Crystal record: Tl4GeSnF12 (P-3m1)

This crystal was built from Tl4TiSnF12 (P-3m1; itself made from Tl2TiF6 by substitution) by replacing Ti by Ge.

How was it computed?
The DFT code relaxed the cell in LDA, with the DFT code's soft PAW datasets, plane waves to 420 eV, Gaussian smearing of 0.1 eV. A copy was also relaxed with the machine-learned potential MACE-MPA-0.

Computing times, on virtual CPUs of a shared Intel Xeon (Granite Rapids) server
Method | k-points | One run
LDA | 7×7×4 | 1.7 min on 1 CPU
MACE-MPA-0 | n/a | under 1 s on 1 CPU
One run is the wall time to compute the 18-atom cell from scratch, at fixed geometry with those k-points, plus any analysis of its bands, orbitals and charges, which differs between methods.

Spin-orbit coupling is left out of the properties listed below, though the crystal holds Tl.

Where are the atoms?
The crystal is trigonal (P-3m1). Its primitive cell in POSCAR format:
Tl4GeSnF12
1.0
5.7959 0 0
-2.8979 5.0194 0
0 0 9.2714
F Ge Sn Tl
12 1 1 4
Direct
0.8515 0.1485 0.3904
0.8515 0.703 0.3904
0.297 0.1485 0.3904
0.1639 0.8361 0.1164
0.1639 0.3279 0.1164
0.6721 0.8361 0.1164
0.8361 0.1639 0.8836
0.8361 0.6721 0.8836
0.3279 0.1639 0.8836
0.1485 0.8515 0.6096
0.1485 0.297 0.6096
0.703 0.8515 0.6096
0 0 0.5
0 0 0
0.6667 0.3333 0.1568
0.3333 0.6667 0.3539
0.6667 0.3333 0.6461
0.3333 0.6667 0.8432

What does the calculation predict?
Property | Method and value
Band gap (eV) | LDA gives 4.01
Formation energy (eV/atom) | LDA gives −2.384
Volume per atom (Å³) | LDA gives 14.98, MACE-MPA-0 gives 17.77
Bulk modulus (GPa) | MACE-MPA-0 gives 25
Harmonic-mean electron mass (m_e) | LDA gives 0.615

In LDA the gap is nearly direct; the valence edge is mainly Tl s and F p.

What is known of its stability?
At 0 K, MACE-MPA-0 finds it unstable, with imaginary vibration at the zone centre (down to 26i cm⁻¹).